Relaxed structures: WMo3Te8

One point defect at a time was put into WMo3Te8: Mo vacancy (site 1 of 2); W-on-Mo antisite (site 1 of 2); W-on-Mo antisite (site 2 of 2). The perfect cell has 24 atoms. Its lattice was held, and the atoms relaxed.

A neutral Mo vacancy (site 1 of 2) in WMo3Te8 (Imm2), 24-atom cell, relaxed in rev-vdW-DF2 (VASP):
23
Lattice="-7.07 0 0 -3.535 0 6.1229 1.7675 14.0679 3.0615" pbc="T T T"
W -5.302 0 1.015
W -1.768 0.001 1.015
Te -7.068 1.819 2.046
Te -3.537 1.82 2.046
Mo -3.46 7.032 1.998
Mo -0.075 7.031 1.997
Mo -7.071 0 4.088
Mo -3.535 0 4.087
Te -7.12 5.277 4.109
Te -3.493 5.275 4.106
Te -7.101 8.798 4.097
Te -3.494 8.795 4.103
Te -8.838 1.821 5.1
Te -5.303 1.822 5.096
Te -5.303 12.25 5.104
Te -1.767 12.251 5.106
Mo -5.303 7.032 5.185
Te -5.303 5.15 7.141
Te -8.837 5.272 7.105
Te -8.837 8.794 7.1
Te -5.302 8.912 7.141
Te -7.072 12.245 8.162
Te -3.534 12.247 8.162

A neutral W-on-Mo antisite (site 1 of 2) in WMo3Te8 (Imm2), 24-atom cell, relaxed in rev-vdW-DF2 (VASP):
24
Lattice="-7.07 0 0 -3.535 0 6.1229 1.7675 14.0679 3.0615" pbc="T T T"
W -5.303 0 1.016
W -1.768 0 1.016
Te -7.07 1.817 2.045
Te -3.535 1.817 2.045
Mo -3.532 7.034 2.039
Mo -0.003 7.034 2.039
Mo -7.07 0 4.087
Mo -3.535 0 4.087
Te -7.067 5.218 4.08
Te -3.538 5.218 4.08
Te -7.067 8.851 4.08
Te -3.538 8.851 4.08
Te -8.838 1.821 5.1
Te -5.303 1.82 5.1
Mo -5.302 7.034 5.106
W -1.767 7.034 5.102
Te -1.768 12.25 5.106
Te -5.303 12.25 5.106
Te -8.837 5.217 7.146
Te -5.302 5.215 7.143
Te -8.837 8.85 7.146
Te -5.303 8.852 7.143
Te -7.07 12.248 8.161
Te -3.535 12.248 8.161

A neutral W-on-Mo antisite (site 2 of 2) in WMo3Te8 (Imm2), 24-atom cell, relaxed in rev-vdW-DF2 (VASP):
{"group": "Fmm2", "cell": {"a": 7.07, "b": 28.136, "c": 12.246}, "sites": [["Mo", "4a", 0, 0, 0.6667], ["Mo", "8b", 0.25, 0.25, 0.0833], ["Mo", "8c", 0, 0.25, 0.3333], ["Te", "8c", 0, 0.0646, 0.3334], ["Te", "8c", 0, 0.0648, 0.8331], ["Te", "8c", 0, 0.1855, 0.1666], ["Te", "8c", 0, 0.1855, 0.6667], ["Te", "16e", 0.2496, 0.0648, 0.5835], ["Te", "16e", 0.25, 0.1855, 0.9167], ["W", "4a", 0, 0, 0.1662], ["W", "8d", 0.2493, 0, 0.9169]]}
